Relaxed structures: LaZrCo2Ge2

In LaZrCo2Ge2, every Ge atom was replaced by Si, Ga, Sn or Pb. Each began in the structure of LaZrCo2Ge2, and the atoms and the lattice relaxed within its symmetry.

LaZrCo2Ge2 (P-3m1), relaxed in r2SCAN:
{"group": "P-3m1", "cell": {"a": 4.213, "c": 7.184}, "sites": [["Co", "2d", "1/3", "2/3", 0.3815], ["Ge", "2d", "1/3", "2/3", 0.723], ["La", "1a", 0, 0, 0], ["Zr", "1b", 0, 0, 0.5]]}

LaZrCo2Ge2 (P-3m1), relaxed in HSEsol:
{"group": "P-3m1", "cell": {"a": 4.161, "c": 7.107}, "sites": [["Co", "2d", "1/3", "2/3", 0.3864], ["Ge", "2d", "1/3", "2/3", 0.7242], ["La", "1a", 0, 0, 0], ["Zr", "1b", 0, 0, 0.5]]}

LaZrCo2Ge2 (P-3m1), relaxed in HSE06:
{"group": "P-3m1", "cell": {"a": 4.197, "c": 7.172}, "sites": [["Co", "2d", "1/3", "2/3", 0.387], ["Ge", "2d", "1/3", "2/3", 0.7242], ["La", "1a", 0, 0, 0], ["Zr", "1b", 0, 0, 0.5]]}

LaZrCo2Si2 (P-3m1), relaxed in HSE06:
{"group": "P-3m1", "cell": {"a": 4.117, "c": 7.135}, "sites": [["Co", "2d", "1/3", "2/3", 0.3338], ["La", "1a", 0, 0, 0], ["Si", "2d", "1/3", "2/3", 0.7024], ["Zr", "1b", 0, 0, 0.5]]}

LaZrCo2Ga2 (P-3m1), relaxed in PBEsol:
{"group": "P-3m1", "cell": {"a": 4.207, "c": 7.076}, "sites": [["Co", "2d", "1/3", "2/3", 0.369], ["Ga", "2d", "1/3", "2/3", 0.7182], ["La", "1a", 0, 0, 0], ["Zr", "1b", 0, 0, 0.5]]}

LaZrCo2Ga2 (P-3m1), relaxed in HSE06:
{"group": "P-3m1", "cell": {"a": 4.235, "c": 7.192}, "sites": [["Co", "2d", "1/3", "2/3", 0.3788], ["Ga", "2d", "1/3", "2/3", 0.7162], ["La", "1a", 0, 0, 0], ["Zr", "1b", 0, 0, 0.5]]}

LaZrCo2Sn2 (P-3m1), relaxed in PBEsol:
{"group": "P-3m1", "cell": {"a": 4.332, "c": 7.556}, "sites": [["Co", "2d", "1/3", "2/3", 0.3885], ["La", "1a", 0, 0, 0], ["Sn", "2d", "1/3", "2/3", 0.7317], ["Zr", "1b", 0, 0, 0.5]]}

LaZrCo2Sn2 (P-3m1), relaxed in HSE06:
{"group": "P-3m1", "cell": {"a": 4.336, "c": 7.679}, "sites": [["Co", "2d", "1/3", "2/3", 0.3954], ["La", "1a", 0, 0, 0], ["Sn", "2d", "1/3", "2/3", 0.7305], ["Zr", "1b", 0, 0, 0.5]]}

LaZrCo2Pb2 (P-3m1), relaxed in PBEsol:
{"group": "P-3m1", "cell": {"a": 4.376, "c": 7.677}, "sites": [["Co", "2d", "1/3", "2/3", 0.3933], ["La", "1a", 0, 0, 0], ["Pb", "2d", "1/3", "2/3", 0.7386], ["Zr", "1b", 0, 0, 0.5]]}

LaZrCo2Pb2 (P-3m1), relaxed in HSEsol:
{"group": "P-3m1", "cell": {"a": 4.338, "c": 7.721}, "sites": [["Co", "2d", "1/3", "2/3", 0.3987], ["La", "1a", 0, 0, 0], ["Pb", "2d", "1/3", "2/3", 0.7371], ["Zr", "1b", 0, 0, 0.5]]}

LaZrCo2Pb2 (P-3m1), relaxed in HSE06:
{"group": "P-3m1", "cell": {"a": 4.376, "c": 7.809}, "sites": [["Co", "2d", "1/3", "2/3", 0.3996], ["La", "1a", 0, 0, 0], ["Pb", "2d", "1/3", "2/3", 0.7374], ["Zr", "1b", 0, 0, 0.5]]}

LaZrCo2Sn2 (P-3m1), held on the lattice of LaZrCo2Ge2, relaxed in r2SCAN:
{"group": "P-3m1", "cell": {"a": 4.212, "c": 7.186}, "sites": [["Co", "2d", "1/3", "2/3", 0.3824], ["La", "1a", 0, 0, 0], ["Sn", "2d", "1/3", "2/3", 0.7389], ["Zr", "1b", 0, 0, 0.5]]}

LaZrCo2Sn2 (P-3m1), held on the lattice of LaZrCo2Ge2, relaxed in PBEsol:
{"group": "P-3m1", "cell": {"a": 4.186, "c": 7.053}, "sites": [["Co", "2d", "1/3", "2/3", 0.3789], ["La", "1a", 0, 0, 0], ["Sn", "2d", "1/3", "2/3", 0.7414], ["Zr", "1b", 0, 0, 0.5]]}

LaZrCo2Sn2 (P-3m1), held on the lattice of LaZrCo2Ge2, relaxed in HSE06:
{"group": "P-3m1", "cell": {"a": 4.197, "c": 7.171}, "sites": [["Co", "2d", "1/3", "2/3", 0.3862], ["La", "1a", 0, 0, 0], ["Sn", "2d", "1/3", "2/3", 0.74], ["Zr", "1b", 0, 0, 0.5]]}
